Relaxed structures: LaCu2

In LaCu2, every Cu atom was replaced by Li or Ga. Each began in the structure of LaCu2, and the atoms and the lattice relaxed within its symmetry.

LaCu2 (P6/mmm), relaxed in PBE (Quantum ESPRESSO):
{"group": "P6/mmm", "cell": {"a": 4.338, "c": 3.838}, "sites": [["Cu", "2d", "1/3", "2/3", 0.5], ["La", "1a", 0, 0, 0]]}

LaGa2 (P6/mmm), held on the lattice of LaCu2, relaxed in PBE (Quantum ESPRESSO):
{"group": "P6/mmm", "cell": {"a": 4.336, "c": 3.831}, "sites": [["Ga", "2d", "1/3", "2/3", 0.5], ["La", "1a", 0, 0, 0]]}
